Relaxed structures: WRhNi2

Biaxial strain was applied to WRhNi2 in the (100) plane. Positive strain is tensile. Indices refer to the conventional cell of the ordered crystal (I4/mmm). On the tetragonal axes of the simpler crystal in which Rh and W aren't told apart, (100) is of the type {110}. The atoms and the rest of the lattice relaxed, so that the only stress is the imposed one.

WRhNi2 (I4/mmm), relaxed in AM05 (VASP):
{"group": "I4/mmm", "cell": {"a": 3.63, "c": 7.436}, "sites": [["Ni", "4d", 0, 0.5, 0.25], ["Rh", "2b", 0, 0, 0.5], ["W", "2a", 0, 0, 0]]}

WRhNi2 (I4/mmm), -0.5% biaxial strain in the (100) plane, relaxed in r2SCAN (our DFT code):
{"group": "Immm", "cell": {"a": 3.64, "b": 3.681, "c": 7.435}, "sites": [["Ni", "4j", 0, 0.5, 0.2505], ["Rh", "2c", 0, 0, 0.5], ["W", "2a", 0, 0, 0]]}

WRhNi2 (I4/mmm), -0.5% biaxial strain in the (100) plane, relaxed in PBEsol (our DFT code):
{"group": "Immm", "cell": {"a": 3.631, "b": 3.671, "c": 7.397}, "sites": [["Ni", "4j", 0, 0.5, 0.2504], ["Rh", "2c", 0, 0, 0.5], ["W", "2a", 0, 0, 0]]}

WRhNi2 (I4/mmm), -1% biaxial strain in the (100) plane, relaxed in r2SCAN (our DFT code):
{"group": "Immm", "cell": {"a": 3.621, "b": 3.703, "c": 7.397}, "sites": [["Ni", "4j", 0, 0.5, 0.251], ["Rh", "2c", 0, 0, 0.5], ["W", "2a", 0, 0, 0]]}

WRhNi2 (I4/mmm), -1% biaxial strain in the (100) plane, relaxed in PBEsol (our DFT code):
{"group": "Immm", "cell": {"a": 3.613, "b": 3.693, "c": 7.36}, "sites": [["Ni", "4j", 0, 0.5, 0.2508], ["Rh", "2c", 0, 0, 0.5], ["W", "2a", 0, 0, 0]]}

WRhNi2 (I4/mmm), -1.5% biaxial strain in the (100) plane, relaxed in r2SCAN (our DFT code):
{"group": "Immm", "cell": {"a": 3.603, "b": 3.725, "c": 7.36}, "sites": [["Ni", "4j", 0, 0.5, 0.2514], ["Rh", "2c", 0, 0, 0.5], ["W", "2a", 0, 0, 0]]}

WRhNi2 (I4/mmm), -1.5% biaxial strain in the (100) plane, relaxed in PBEsol (our DFT code):
{"group": "Immm", "cell": {"a": 3.595, "b": 3.715, "c": 7.323}, "sites": [["Ni", "4j", 0, 0.5, 0.2512], ["Rh", "2c", 0, 0, 0.5], ["W", "2a", 0, 0, 0]]}

WRhNi2 (I4/mmm), -1.5% biaxial strain in the (100) plane, relaxed in AM05 (VASP):
{"group": "Immm", "cell": {"a": 3.576, "b": 3.696, "c": 7.324}, "sites": [["Ni", "4j", 0, 0.5, 0.2513], ["Rh", "2c", 0, 0, 0.5], ["W", "2a", 0, 0, 0]]}

WRhNi2 (I4/mmm), -1.5% biaxial strain in the (100) plane, other dimensions held, relaxed in r2SCAN (our DFT code):
{"group": "Immm", "cell": {"a": 3.603, "b": 3.658, "c": 7.36}, "sites": [["Ni", "4j", 0, 0.5, 0.2506], ["Rh", "2c", 0, 0, 0.5], ["W", "2a", 0, 0, 0]]}

WRhNi2 (I4/mmm), -1.5% biaxial strain in the (100) plane, other dimensions held, relaxed in PBEsol (our DFT code):
{"group": "Immm", "cell": {"a": 3.595, "b": 3.65, "c": 7.323}, "sites": [["Ni", "4j", 0, 0.5, 0.2505], ["Rh", "2c", 0, 0, 0.5], ["W", "2a", 0, 0, 0]]}
